Relaxed structures from a DFT study of F on Sb's site in InSb (F-43m)

They can include metastable forms and reference structures, such as a clean host or a free molecule. Learned potentials proposed many of the starting structures, and made any amorphous part.

A periodic cell (FIn27Sb26, charge +2), relaxed in r2SCAN+rVV10:
54
Lattice="9.7811 0 -9.7811 0 9.7811 -9.7811 9.7811 9.7811 0" pbc="T T T"
F 11.44 10.396 -17.966
Sb 14.753 14.776 -17.841
Sb 17.97 17.921 -17.816
Sb 14.556 11.333 -14.791
Sb 11.296 8.142 -14.714
Sb 8.119 11.435 -14.639
Sb 17.894 14.602 -14.633
Sb 11.506 14.766 -14.592
Sb 14.71 17.97 -14.638
In 13.048 6.618 -13.091
In 16.307 9.8 -13.05
In 13.059 12.969 -13.056
In 6.53 6.511 -13.036
In 9.785 9.821 -13.024
Sb 11.317 4.994 -11.504
Sb 14.727 14.587 -11.455
Sb 8.124 8.193 -11.441
Sb 14.669 8.195 -11.413
Sb 4.881 11.419 -11.408
Sb 11.404 11.43 -11.402
Sb 8.15 14.72 -11.402
Sb 11.527 17.892 -11.385
Sb 18.054 11.326 -11.303
In 9.771 6.62 -9.784
In 16.345 6.616 -9.787
In 6.545 9.817 -9.774
In 13.041 9.811 -9.784
In 16.326 12.952 -9.795
In 9.757 13.057 -9.8
In 13.08 16.147 -9.811
In 0.162 9.624 -9.639
Sb 4.873 8.116 -8.27
Sb 8.072 4.971 -8.24
Sb 11.412 8.199 -8.158
Sb 8.156 11.433 -8.153
Sb 11.413 14.621 -8.15
Sb 14.663 11.421 -8.145
In 3.127 9.623 -6.682
In 6.507 0.038 -6.521
In 3.285 3.272 -6.498
In 6.487 6.593 -6.506
In 13.049 6.633 -6.511
In 9.789 9.813 -6.532
In 6.5 12.98 -6.503
In 9.758 16.162 -6.493
In 9.469 3.699 -6.198
Sb 4.882 4.936 -4.89
Sb 8.163 8.19 -4.905
Sb 11.418 11.425 -4.902
In 13.033 9.806 -3.281
In 6.498 3.326 -3.232
In 9.767 6.596 -3.226
In 9.769 12.97 -3.247
In 3.556 3.706 -0.3

A periodic cell (FIn27Sb26), relaxed in r2SCAN+rVV10:
54
Lattice="9.7811 0 -9.7811 0 9.7811 -9.7811 9.7811 9.7811 0" pbc="T T T"
In 12.59 13.027 -19.114
F 11.431 10.243 -17.963
Sb 14.609 14.717 -17.953
Sb 17.904 17.892 -17.855
In 16.234 13.072 -16.328
In 6.596 9.881 -16.242
In 13.106 16.405 -16.245
Sb 8.337 11.62 -14.856
Sb 14.566 11.378 -14.786
Sb 11.404 14.726 -14.728
Sb 11.34 8.115 -14.647
Sb 17.896 14.617 -14.636
Sb 14.723 18.051 -14.62
In 9.734 9.884 -13.115
In 13.021 13.066 -13.111
In 9.812 3.297 -12.968
In 6.524 6.538 -13.041
In 13.076 6.548 -13.019
In 3.32 9.881 -12.966
In 16.31 9.854 -13.039
In 6.516 13.035 -13.04
Sb 8.098 8.279 -11.469
Sb 14.669 8.226 -11.408
Sb 11.415 11.439 -11.445
Sb 14.712 14.615 -11.449
Sb 8.146 14.675 -11.414
Sb 11.482 17.886 -11.448
Sb 11.426 4.95 -11.343
Sb 18.051 11.382 -11.298
Sb 4.701 11.617 -11.219
In 6.593 3.285 -9.756
In 16.282 6.546 -9.817
In 9.728 6.644 -9.839
In 13.025 9.84 -9.756
In 6.451 9.885 -9.832
In 9.776 13.032 -9.788
In 13.066 16.219 -9.814
In 0.104 9.594 -9.684
Sb 4.92 8.108 -8.232
Sb 8.119 11.439 -8.15
Sb 11.413 14.648 -8.153
Sb 8.214 4.95 -8.148
Sb 11.417 8.179 -8.146
Sb 14.71 11.438 -8.148
In 10.207 3.273 -6.945
In 3.161 9.608 -6.631
In 3.267 3.248 -6.513
In 6.539 6.542 -6.487
In 9.808 9.842 -6.539
In 9.758 16.217 -6.493
Sb 4.89 4.896 -4.889
Sb 8.153 8.222 -4.902
Sb 11.412 11.44 -4.85
In 9.739 6.542 -3.286

A periodic cell (FIn27Sb26, charge -2), relaxed in r2SCAN+rVV10:
54
Lattice="9.7811 0 -9.7811 0 9.7811 -9.7811 9.7811 9.7811 0" pbc="T T T"
In 10.314 10.078 -19.055
Sb 18.031 17.963 -17.984
F 11.439 12.815 -17.912
Sb 14.731 14.661 -17.863
In 12.432 10.139 -16.889
In 13.072 16.302 -16.273
In 16.344 19.503 -16.341
In 19.498 16.271 -16.246
Sb 14.452 11.082 -14.89
Sb 11.457 8.186 -14.788
Sb 8.229 11.401 -14.756
Sb 17.907 14.516 -14.669
Sb 11.485 14.656 -14.615
Sb 14.714 17.92 -14.64
In 9.801 9.7 -13.092
In 16.282 9.865 -13.062
In 13.116 12.859 -13.134
In 16.295 16.173 -13.051
In 6.523 12.975 -13.042
In 9.808 16.317 -13.001
In 13.015 19.495 -13.003
Sb 11.33 4.86 -11.475
Sb 8.1 8.123 -11.456
Sb 14.676 8.103 -11.448
Sb 11.393 11.364 -11.428
Sb 14.68 14.517 -11.434
Sb 8.145 14.64 -11.419
Sb 4.81 11.402 -11.335
Sb 11.376 17.951 -11.319
Sb 18.103 11.093 -11.241
In 16.376 12.862 -9.867
In 9.743 6.506 -9.819
In 6.473 9.709 -9.754
In 13.04 9.724 -9.803
In 9.798 13.029 -9.769
In 6.56 16.324 -9.763
In 13.114 16.275 -9.836
In 12.975 3.425 -9.71
Sb 8.09 4.86 -8.228
Sb 11.403 8.094 -8.161
Sb 8.143 11.369 -8.165
Sb 14.662 11.364 -8.156
Sb 11.41 14.696 -8.157
Sb 4.775 8.204 -8.09
In 9.861 3.417 -6.592
In 6.47 6.53 -6.553
In 9.767 9.726 -6.518
In 13.015 13.023 -6.544
In 6.425 12.857 -6.449
Sb 4.892 4.843 -4.894
Sb 8.127 8.106 -4.878
Sb 11.412 11.362 -4.892
In 3.222 6.52 -3.319
In 9.693 12.862 -3.189

A periodic cell (FIn27Sb26, charge -4), relaxed in r2SCAN+rVV10:
54
Lattice="9.7811 0 -9.7811 0 9.7811 -9.7811 9.7811 9.7811 0" pbc="T T T"
In 16.246 16.304 -19.437
In 10.266 10.229 -18.913
Sb 17.961 17.959 -17.954
Sb 14.593 14.597 -17.842
In 10.445 12.596 -16.994
In 12.387 10.18 -16.749
In 6.561 9.725 -16.236
In 16.17 12.882 -16.2
In 12.896 16.216 -16.199
In 19.449 16.308 -16.198
Sb 8.405 11.462 -14.926
Sb 14.4 11.189 -14.779
Sb 11.145 14.558 -14.752
Sb 11.426 8.154 -14.685
Sb 14.631 17.865 -14.651
Sb 17.856 14.546 -14.611
In 12.964 13.043 -13.161
In 9.721 9.727 -13.083
In 12.934 6.517 -12.973
In 16.258 9.956 -12.995
In 16.231 16.211 -12.979
In 9.864 16.39 -12.956
In 13.018 19.515 -12.983
In 19.446 12.887 -12.92
Sb 5.132 11.399 -11.654
Sb 8.127 8.083 -11.387
Sb 14.656 8.141 -11.388
Sb 11.357 11.399 -11.425
Sb 14.604 14.556 -11.367
Sb 8.128 14.734 -11.383
Sb 11.315 4.815 -11.344
Sb 11.333 18.1 -11.229
Sb 18.03 11.201 -11.142
In 3.273 6.576 -9.789
In 6.484 9.742 -9.765
In 13.034 9.808 -9.768
In 9.771 13.072 -9.764
In 6.618 3.269 -9.718
In 9.679 6.448 -9.646
F 2.787 11.278 -9.375
Sb 11.391 8.146 -8.132
Sb 4.725 8.327 -8.088
Sb 8.129 11.403 -8.133
Sb 14.684 11.402 -8.092
Sb 11.376 14.727 -8.107
Sb 8.195 4.808 -7.914
In 6.434 6.622 -6.579
In 3.25 3.291 -6.494
In 9.732 9.744 -6.462
Sb 4.877 4.945 -4.853
Sb 11.396 11.403 -4.856
Sb 8.076 8.164 -4.802
In 6.767 3.292 -3.485
In 3.561 3.342 -0.309

A periodic cell (FIn27Sb26, charge -3, atomic moments summing to 0.5 μB), relaxed in r2SCAN+rVV10:
54
Lattice="9.7811 0 -9.7811 0 9.7811 -9.7811 9.7811 9.7811 0" pbc="T T T"
In 16.41 16.428 -19.533
In 10.266 10.154 -18.969
F 11.741 12.905 -18.296
Sb 14.811 14.747 -17.889
Sb 18.011 18.039 -17.888
In 12.41 10.168 -16.781
In 10.169 12.468 -16.687
In 12.981 16.191 -16.278
In 6.494 9.717 -16.203
In 19.469 16.264 -16.232
Sb 14.448 11.152 -14.851
Sb 11.345 8.252 -14.766
Sb 11.282 14.475 -14.819
Sb 8.142 11.445 -14.678
Sb 17.874 14.532 -14.637
Sb 14.599 17.842 -14.623
In 13.011 6.657 -13.161
In 13.029 12.961 -13.171
In 9.861 16.268 -13.078
In 9.663 9.716 -13.027
In 16.301 9.943 -13.044
In 6.477 13.025 -13.007
In 16.244 16.182 -13.005
In 12.949 19.471 -12.986
Sb 11.357 4.974 -11.574
Sb 8.071 8.063 -11.36
Sb 14.693 8.168 -11.438
Sb 4.824 11.368 -11.367
Sb 11.369 11.374 -11.444
Sb 14.632 14.513 -11.396
Sb 8.148 14.688 -11.418
Sb 11.289 17.968 -11.288
Sb 18.095 11.169 -11.203
In 13.215 3.629 -9.973
In 6.627 3.188 -9.784
In 3.296 6.535 -9.825
In 13.038 9.779 -9.793
In 9.784 13.038 -9.782
In 9.744 6.424 -9.748
In 6.449 9.702 -9.704
Sb 11.415 8.096 -8.171
Sb 8.146 11.373 -8.155
Sb 8.288 4.701 -8.052
Sb 14.686 11.378 -8.126
Sb 11.388 14.702 -8.143
Sb 4.758 8.196 -8.04
In 6.557 6.492 -6.588
In 9.763 9.705 -6.515
In 6.417 12.882 -6.466
In 13.024 13.037 -6.534
Sb 4.882 4.904 -4.903
Sb 8.116 8.126 -4.851
Sb 11.398 11.372 -4.896
In 9.713 12.891 -3.176

A periodic cell (FIn27Sb26, charge -1, atomic moments summing to 0.5 μB), relaxed in r2SCAN+rVV10:
54
Lattice="9.7811 0 -9.7811 0 9.7811 -9.7811 9.7811 9.7811 0" pbc="T T T"
In 10.3 9.915 -19.054
F 11.434 12.708 -17.915
Sb 14.741 14.688 -17.864
Sb 18.012 17.945 -17.927
In 12.445 9.979 -16.893
In 6.557 9.755 -16.311
In 13.075 16.322 -16.27
In 19.508 16.226 -16.242
Sb 14.45 11.105 -14.906
Sb 11.419 8.177 -14.78
Sb 8.235 11.441 -14.76
Sb 17.898 14.513 -14.659
Sb 11.486 14.688 -14.602
Sb 14.718 17.934 -14.632
In 9.781 9.73 -13.096
In 16.285 9.835 -13.057
In 13.108 12.864 -13.141
In 6.517 12.996 -13.048
In 16.298 16.188 -13.048
In 9.783 16.324 -12.991
In 13.039 19.517 -13
Sb 11.331 4.893 -11.49
Sb 8.098 8.146 -11.465
Sb 14.675 8.122 -11.435
Sb 11.399 11.37 -11.438
Sb 14.688 14.513 -11.448
Sb 8.149 14.635 -11.414
Sb 4.806 11.437 -11.332
Sb 11.42 17.929 -11.329
Sb 18.109 11.123 -11.226
In 9.739 6.532 -9.827
In 6.475 9.738 -9.78
In 13.029 9.733 -9.798
In 16.371 12.874 -9.846
In 9.797 13.011 -9.773
In 13.112 16.224 -9.829
In 6.575 16.329 -9.782
In 12.962 3.447 -9.703
Sb 8.078 4.896 -8.23
Sb 11.402 8.104 -8.158
Sb 8.139 11.371 -8.164
Sb 14.666 11.366 -8.159
Sb 11.41 14.67 -8.154
Sb 4.79 8.187 -8.141
In 9.869 3.45 -6.603
In 6.456 6.542 -6.535
In 9.77 9.735 -6.523
In 6.43 12.867 -6.467
In 13.018 13.001 -6.538
Sb 4.879 4.849 -4.903
Sb 8.128 8.122 -4.884
Sb 11.409 11.36 -4.882
In 3.244 6.54 -3.325
In 9.708 12.869 -3.188

A periodic cell (FIn27Sb26, charge +1, atomic moments summing to 0.4 μB), relaxed in r2SCAN+rVV10:
54
Lattice="9.7811 0 -9.7811 0 9.7811 -9.7811 9.7811 9.7811 0" pbc="T T T"
F 11.416 10.486 -17.956
Sb 14.7 14.737 -17.895
Sb 17.957 17.933 -17.85
In 16.271 13.016 -16.303
Sb 14.568 11.366 -14.776
Sb 11.33 8.156 -14.696
Sb 8.169 11.472 -14.689
Sb 17.905 14.614 -14.645
Sb 11.451 14.739 -14.64
Sb 14.703 17.968 -14.645
In 13.058 6.594 -13.066
In 13.043 13.017 -13.07
In 9.759 9.823 -13.04
In 16.308 9.826 -13.045
In 16.304 16.287 -13.04
Sb 11.378 4.956 -11.441
Sb 8.121 8.189 -11.44
Sb 14.673 8.203 -11.414
Sb 11.407 11.43 -11.419
Sb 4.861 11.467 -11.382
Sb 14.71 14.606 -11.437
Sb 8.158 14.709 -11.398
Sb 11.499 17.917 -11.395
Sb 18.041 11.365 -11.31
In 6.561 3.226 -9.771
In 13.064 3.416 -9.801
In 9.764 6.593 -9.801
In 16.326 6.593 -9.796
In 6.521 9.822 -9.8
In 13.034 9.814 -9.779
In 9.773 13.045 -9.789
In 13.076 16.205 -9.803
In 0.154 9.686 -9.643
Sb 8.129 4.951 -8.185
Sb 4.873 8.149 -8.232
Sb 11.413 8.18 -8.157
Sb 8.145 11.428 -8.154
Sb 11.414 14.648 -8.152
Sb 14.677 11.423 -8.148
In 3.109 9.704 -6.678
In 6.526 0.041 -6.5
In 3.271 3.262 -6.511
In 9.756 3.417 -6.482
In 6.5 6.585 -6.502
In 13.058 6.596 -6.505
In 9.796 9.814 -6.533
In 9.763 16.212 -6.497
Sb 4.877 4.929 -4.901
Sb 8.156 8.201 -4.899
Sb 11.416 11.425 -4.884
In 3.284 0.036 -3.26
In 6.511 3.333 -3.253
In 0.007 3.236 -3.23
In 9.758 6.584 -3.239

A periodic cell (FIn27Sb26, charge +1, atomic moments summing to 0.4 μB), relaxed in r2SCAN+rVV10:
54
Lattice="9.7811 0 -9.7811 0 9.7811 -9.7811 9.7811 9.7811 0" pbc="T T T"
In 12.981 13.032 -19.484
F 11.474 10.521 -18.012
Sb 14.673 14.715 -17.945
Sb 17.972 17.962 -17.872
In 16.272 13.061 -16.313
Sb 14.583 11.396 -14.778
Sb 11.365 8.18 -14.717
Sb 8.135 11.454 -14.654
Sb 17.923 14.636 -14.655
Sb 14.709 17.962 -14.676
Sb 11.467 14.768 -14.629
In 6.544 6.531 -13.054
In 13.061 6.599 -13.061
In 13.047 13.025 -13.063
In 9.812 3.287 -13.004
In 9.805 9.837 -13.046
In 16.315 9.862 -13.039
Sb 8.167 8.19 -11.454
Sb 14.713 14.642 -11.454
Sb 11.443 4.935 -11.401
Sb 14.68 8.22 -11.418
Sb 11.418 11.448 -11.401
Sb 4.875 11.464 -11.385
Sb 8.167 14.733 -11.393
Sb 11.515 17.948 -11.41
Sb 18.045 11.411 -11.318
In 6.546 3.251 -9.78
In 9.814 6.595 -9.813
In 16.319 6.605 -9.788
In 6.564 9.829 -9.825
In 13.044 9.812 -9.772
In 9.774 13.066 -9.782
In 13.073 16.227 -9.811
In 0.166 9.726 -9.67
Sb 4.896 8.169 -8.261
Sb 8.114 4.996 -8.212
Sb 8.143 11.45 -8.151
Sb 14.67 11.451 -8.152
Sb 11.42 14.671 -8.151
Sb 11.411 8.202 -8.144
In 3.154 9.73 -6.698
In 6.518 0.052 -6.528
In 3.272 3.285 -6.502
In 6.497 6.618 -6.508
In 13.069 6.585 -6.542
In 9.791 9.842 -6.524
In 9.77 16.247 -6.505
In 9.615 3.533 -6.358
Sb 4.891 4.948 -4.902
Sb 8.155 8.224 -4.891
Sb 11.422 11.447 -4.876
In 3.311 0.045 -3.287
In 6.506 3.354 -3.23
In 9.77 6.614 -3.23

A periodic cell (FIn27Sb26), relaxed in r2SCAN+rVV10:
54
Lattice="9.7811 0 -9.7811 0 9.7811 -9.7811 9.7811 9.7811 0" pbc="T T T"
In 12.482 12.934 -19
F 11.514 10.248 -18.016
Sb 14.593 14.669 -17.999
Sb 17.927 17.878 -17.856
In 16.227 13.071 -16.333
In 13.145 16.384 -16.277
In 6.604 9.851 -16.243
Sb 14.574 11.364 -14.779
Sb 8.314 11.579 -14.809
Sb 11.349 8.102 -14.652
Sb 11.451 14.737 -14.704
Sb 17.905 14.591 -14.631
Sb 14.732 18.028 -14.615
In 9.765 9.867 -13.091
In 13.034 13.038 -13.092
In 9.835 3.29 -12.957
In 6.543 6.523 -13.037
In 16.319 9.845 -13.03
In 3.346 9.876 -12.953
In 6.499 13.026 -13.003
Sb 8.11 8.267 -11.461
Sb 14.677 8.204 -11.41
Sb 11.428 11.426 -11.417
Sb 14.723 14.602 -11.443
Sb 8.164 14.665 -11.411
Sb 11.508 17.873 -11.441
Sb 11.473 4.906 -11.317
Sb 18.07 11.366 -11.293
Sb 4.679 11.628 -11.178
In 9.76 6.62 -9.864
In 6.587 3.246 -9.756
In 6.452 9.883 -9.84
In 9.775 13.018 -9.77
In 13.078 16.196 -9.8
In 0.136 9.583 -9.68
In 13.034 9.802 -9.748
Sb 8.191 4.957 -8.182
Sb 4.937 8.094 -8.233
Sb 11.415 8.155 -8.138
Sb 8.117 11.423 -8.138
Sb 14.712 11.41 -8.138
Sb 11.425 14.627 -8.142
In 10.088 3.337 -6.823
In 3.185 9.586 -6.63
In 6.543 6.531 -6.482
In 9.809 9.824 -6.531
In 13.054 13.004 -6.501
In 9.765 16.194 -6.485
Sb 4.899 4.878 -4.887
Sb 8.159 8.206 -4.892
Sb 11.42 11.415 -4.84
In 9.759 6.54 -3.276
In 3.297 6.525 -3.238
In 6.512 6.53 -0.032

A periodic cell (FIn27Sb26), relaxed in r2SCAN+rVV10:
54
Lattice="9.7811 0 -9.7811 0 9.7811 -9.7811 9.7811 9.7811 0" pbc="T T T"
In 12.767 12.421 -18.993
Sb 14.587 14.586 -18.089
F 10.296 11.393 -18.012
Sb 17.886 17.909 -17.887
In 16.317 13.168 -16.369
In 13.071 16.232 -16.373
In 9.81 6.541 -16.287
Sb 11.343 14.598 -14.814
Sb 11.486 8.178 -14.704
Sb 8.128 11.334 -14.685
Sb 14.737 11.522 -14.665
Sb 17.969 14.692 -14.651
Sb 14.593 17.9 -14.672
In 6.525 6.555 -13.071
In 9.828 9.771 -13.053
In 12.985 13.083 -13.084
In 9.836 16.333 -13.06
In 9.886 3.385 -12.971
In 3.314 9.839 -12.995
In 16.32 9.806 -13.036
In 6.539 13.056 -13.038
Sb 14.602 14.742 -11.463
Sb 8.223 8.108 -11.439
Sb 14.677 8.17 -11.421
Sb 11.423 11.42 -11.418
Sb 17.9 11.536 -11.441
Sb 8.203 14.683 -11.438
Sb 4.874 11.491 -11.332
Sb 11.381 18.067 -11.34
Sb 11.632 4.7 -11.175
In 6.592 9.804 -9.878
In 9.88 6.463 -9.835
In 13.02 9.764 -9.774
In 9.785 13.034 -9.774
In 16.199 13.093 -9.82
In 12.99 16.347 -9.782
In 19.378 9.887 -9.72
Sb 8.119 4.912 -8.238
Sb 4.945 8.171 -8.23
Sb 14.644 11.416 -8.164
Sb 11.41 14.68 -8.151
Sb 11.398 8.143 -8.136
Sb 8.143 11.424 -8.149
In 9.641 3.134 -6.675
In 6.543 6.551 -6.509
In 16.215 9.749 -6.509
In 3.439 9.811 -6.504
In 9.801 9.827 -6.52
In 13.025 13.034 -6.512
Sb 4.907 4.887 -4.913
Sb 8.173 8.184 -4.889
Sb 11.411 11.432 -4.848
In 3.279 6.451 -3.203
In 6.524 6.499 -0.038

A periodic cell (FIn27Sb26, charge -1, atomic moments summing to 0.5 μB), relaxed in r2SCAN+rVV10:
54
Lattice="9.7811 0 -9.7811 0 9.7811 -9.7811 9.7811 9.7811 0" pbc="T T T"
In 10.415 10.016 -18.929
F 11.269 12.662 -18.091
Sb 14.727 14.67 -17.858
Sb 18.044 17.969 -17.92
In 12.551 9.89 -16.761
In 6.569 9.738 -16.292
In 13.09 16.322 -16.258
In 19.489 16.215 -16.242
Sb 14.507 11.12 -14.832
Sb 8.241 11.45 -14.761
Sb 11.395 8.132 -14.734
Sb 17.896 14.509 -14.638
Sb 11.498 14.659 -14.622
Sb 14.719 17.93 -14.613
In 9.784 9.755 -13.083
In 13.107 12.87 -13.112
In 3.262 9.74 -12.981
In 16.352 9.84 -12.995
In 6.543 13.017 -13.028
In 16.305 16.193 -13.029
In 9.835 16.32 -12.975
Sb 11.325 4.942 -11.491
Sb 8.081 8.181 -11.458
Sb 14.707 8.13 -11.4
Sb 11.412 11.36 -11.41
Sb 14.7 14.51 -11.431
Sb 8.18 14.645 -11.391
Sb 4.802 11.46 -11.326
Sb 11.423 17.961 -11.29
Sb 18.172 11.15 -11.167
In 9.736 6.582 -9.825
In 13.058 9.744 -9.766
In 6.462 9.77 -9.76
In 16.387 12.881 -9.829
In 9.808 13.006 -9.75
In 13.104 16.221 -9.835
In 12.931 3.475 -9.721
In 6.597 16.329 -9.747
Sb 8.085 4.926 -8.235
Sb 4.817 8.146 -8.143
Sb 11.42 8.109 -8.141
Sb 8.151 11.366 -8.14
Sb 14.688 11.375 -8.128
Sb 11.417 14.668 -8.139
In 9.861 3.454 -6.637
In 6.498 6.558 -6.506
In 9.796 9.743 -6.501
In 6.436 12.875 -6.455
In 13.038 13.023 -6.516
Sb 4.906 4.866 -4.885
Sb 8.17 8.124 -4.851
Sb 11.429 11.376 -4.866
In 3.284 6.558 -3.298
In 9.726 12.886 -3.171

A periodic cell (FIn27Sb26, charge -2), relaxed in r2SCAN+rVV10:
54
Lattice="9.7811 0 -9.7811 0 9.7811 -9.7811 9.7811 9.7811 0" pbc="T T T"
In 16.355 16.336 -19.534
In 10.241 10.039 -19.123
Sb 18.04 17.952 -17.954
F 11.565 12.768 -17.786
Sb 14.761 14.681 -17.836
In 12.338 10.238 -16.983
In 6.596 9.737 -16.311
In 9.752 6.496 -16.213
In 13.111 16.32 -16.235
Sb 14.415 11.075 -14.932
Sb 11.478 8.239 -14.791
Sb 8.252 11.429 -14.731
Sb 17.92 14.522 -14.655
Sb 11.514 14.681 -14.582
Sb 14.748 17.942 -14.599
In 13.002 6.554 -13.089
In 9.81 9.713 -13.073
In 16.255 9.878 -13.093
In 13.135 12.849 -13.123
In 3.257 9.732 -12.964
In 6.529 13.008 -13.037
In 16.319 16.177 -13.021
In 9.816 16.331 -12.99
Sb 11.344 4.873 -11.451
Sb 8.116 8.136 -11.433
Sb 14.692 8.118 -11.432
Sb 11.411 11.37 -11.405
Sb 14.692 14.52 -11.417
Sb 8.161 14.653 -11.403
Sb 18.074 11.11 -11.27
Sb 4.833 11.432 -11.312
Sb 11.402 17.937 -11.306
In 3.357 6.492 -9.798
In 9.764 6.526 -9.795
In 13.06 9.732 -9.781
In 16.393 12.879 -9.845
In 9.814 13.04 -9.755
In 13.003 3.454 -9.684
In 6.485 9.725 -9.739
Sb 8.117 4.87 -8.209
Sb 11.434 8.096 -8.131
Sb 4.766 8.25 -8.071
Sb 8.166 11.375 -8.149
Sb 14.692 11.366 -8.135
Sb 11.428 14.693 -8.132
In 9.892 3.446 -6.556
In 6.474 6.558 -6.555
In 9.787 9.731 -6.503
In 13.039 13.017 -6.521
In 6.437 12.849 -6.433
Sb 4.894 4.875 -4.887
Sb 8.139 8.118 -4.869
Sb 11.431 11.364 -4.867
In 9.713 12.878 -3.176

A periodic cell (FIn27Sb26, charge -2), relaxed in r2SCAN+rVV10:
54
Lattice="9.7811 0 -9.7811 0 9.7811 -9.7811 9.7811 9.7811 0" pbc="T T T"
In 16.343 16.302 -19.484
In 10.467 10.192 -18.871
Sb 18.04 18.008 -17.985
Sb 14.684 14.616 -17.851
In 12.574 10.078 -16.714
In 13.051 16.29 -16.269
In 16.323 19.489 -16.326
In 16.216 12.874 -16.203
In 19.475 16.288 -16.248
Sb 14.552 11.087 -14.774
Sb 8.202 11.408 -14.756
Sb 11.431 8.178 -14.749
Sb 17.908 14.535 -14.642
Sb 11.476 14.613 -14.637
Sb 14.694 17.903 -14.634
In 13.032 6.567 -13.071
In 9.783 9.733 -13.078
In 13.124 12.87 -13.109
In 16.385 9.861 -12.952
In 6.522 13.002 -13.028
In 16.288 16.188 -13.026
In 9.848 16.306 -12.979
In 13.004 19.488 -13.005
In 19.482 12.875 -12.944
Sb 11.324 4.918 -11.486
Sb 14.71 8.113 -11.395
Sb 8.078 8.162 -11.44
Sb 11.397 11.37 -11.412
Sb 14.684 14.525 -11.409
Sb 8.149 14.651 -11.399
Sb 4.789 11.415 -11.347
Sb 11.358 17.999 -11.283
Sb 18.198 11.108 -11.136
In 9.728 6.541 -9.81
In 13.047 9.737 -9.784
In 16.393 12.867 -9.844
In 9.796 13.03 -9.755
In 13.092 16.288 -9.841
In 12.92 3.416 -9.738
In 6.445 9.748 -9.738
F 11.136 2.942 -8.436
Sb 8.071 4.904 -8.211
Sb 11.398 8.11 -8.147
Sb 4.782 8.189 -8.087
Sb 8.137 11.379 -8.147
Sb 14.663 11.38 -8.137
Sb 11.399 14.71 -8.148
In 9.832 3.394 -6.627
In 6.474 6.56 -6.51
In 9.765 9.741 -6.501
In 13.014 13.048 -6.535
Sb 4.885 4.867 -4.875
Sb 11.414 11.384 -4.883
Sb 8.158 8.109 -4.841

A periodic cell (FIn64Sb63, charge +2), relaxed in r2SCAN+rVV10:
128
Lattice="-13.0415 0 13.0415 0 13.0415 13.0415 -13.0415 13.0415 0" pbc="T T T"
In -12.899 12.876 0.14
In -9.919 12.877 3.122
In -3.294 6.562 3.276
In -6.54 9.776 3.268
In -0.308 3.587 3.567
Sb -4.901 4.897 4.886
Sb -8.167 8.138 4.878
Sb -11.495 11.37 4.882
Sb -14.705 14.624 4.928
In -3.283 3.296 6.545
In -6.527 6.531 6.52
In -9.776 9.787 6.499
In -3.273 9.789 6.532
In -19.56 13.035 6.524
In -6.577 13.034 6.461
In -9.77 16.24 6.519
In -0.015 6.562 6.555
In -13.031 13.035 6.564
Sb -8.16 4.896 8.144
Sb -11.432 8.165 8.123
Sb -14.69 11.401 8.146
Sb -8.16 11.411 8.138
Sb -4.891 8.148 8.151
Sb -17.933 14.669 8.154
Sb -11.409 14.667 8.172
Sb -14.668 17.942 8.164
In -9.768 6.567 9.747
In -6.505 3.293 9.763
In -3.262 6.532 9.789
In -13.047 9.785 9.774
In -6.506 9.795 9.765
In -16.301 13.039 9.782
In -9.778 13.026 9.79
In -3.201 13.03 9.836
In -13.05 16.297 9.789
In -6.504 16.262 9.766
In -9.784 19.501 9.76
In -13.05 22.817 9.8
Sb -11.474 4.939 11.361
Sb -14.686 8.154 11.395
Sb -8.143 8.172 11.402
Sb -17.937 11.397 11.392
Sb -11.42 11.409 11.407
Sb -4.878 11.409 11.421
Sb -21.162 14.619 11.381
Sb -14.675 14.661 11.409
Sb -8.142 14.656 11.406
Sb -17.929 17.938 11.42
Sb -11.408 17.906 11.416
Sb -14.66 21.18 11.428
In -9.476 3.585 12.736
In -13.033 6.587 13.05
In -6.491 6.568 13.028
In -16.306 9.784 13.036
In -9.767 9.805 13.029
In -13.042 13.037 13.041
In -6.526 13.025 13.041
In -3.256 16.237 13.03
In -16.296 16.297 13.033
In -9.776 16.271 13.038
In -13.038 19.53 13.045
In -6.497 19.501 13.046
In -9.745 22.703 13.006
In -16.281 22.828 13.037
In -19.52 13.029 13.052
Sb -14.721 4.938 14.608
Sb -21.199 11.364 14.592
Sb -17.956 8.159 14.651
Sb -11.41 8.199 14.671
Sb -14.675 11.408 14.664
Sb -8.143 11.407 14.683
F -24.452 13.619 14.669
Sb -17.911 14.663 14.672
Sb -11.408 14.654 14.672
Sb -4.908 14.665 14.672
Sb -14.668 17.906 14.675
Sb -8.152 17.904 14.67
Sb -21.144 17.979 14.736
Sb -17.905 21.204 14.692
Sb -11.409 21.156 14.672
Sb -14.664 24.413 14.755
In -9.791 6.587 16.294
In -13.052 9.803 16.315
In -16.295 13.023 16.305
In -9.78 13.034 16.304
In -3.303 13.034 16.296
In -19.563 16.239 16.311
In -13.044 16.27 16.304
In -6.528 16.293 16.312
In -16.324 19.504 16.297
In -9.784 19.526 16.299
In -13.076 22.705 16.334
In -19.554 22.824 16.31
Sb -21.33 14.613 17.793
Sb -14.677 8.166 17.938
Sb -17.944 11.405 17.922
Sb -11.4 11.405 17.94
Sb -14.676 14.654 17.938
Sb -8.146 14.656 17.937
Sb -17.953 17.885 17.939
Sb -11.413 17.903 17.929
Sb -21.176 21.194 17.947
Sb -24.391 17.978 17.982
Sb -14.703 21.106 17.964
Sb -17.925 24.439 17.953
In -13.042 13.023 19.556
In -16.314 16.264 19.574
In -9.773 16.292 19.555
In -19.562 19.536 19.56
In -13.035 19.504 19.582
In -22.815 22.822 19.569
In -16.3 22.788 19.563
Sb -14.66 11.404 21.204
Sb -17.929 14.615 21.19
Sb -11.411 14.662 21.175
Sb -21.182 17.885 21.171
Sb -14.677 17.886 21.212
Sb -24.431 21.199 21.219
Sb -17.93 21.163 21.192
Sb -21.172 24.437 21.198
In -9.791 13.027 22.78
In -13.053 16.238 22.825
In -16.299 19.534 22.823
In -19.56 22.786 22.822
Sb -17.908 17.884 24.445
Sb -21.157 21.102 24.42
Sb -24.372 24.404 24.459
Sb -14.533 14.607 24.59
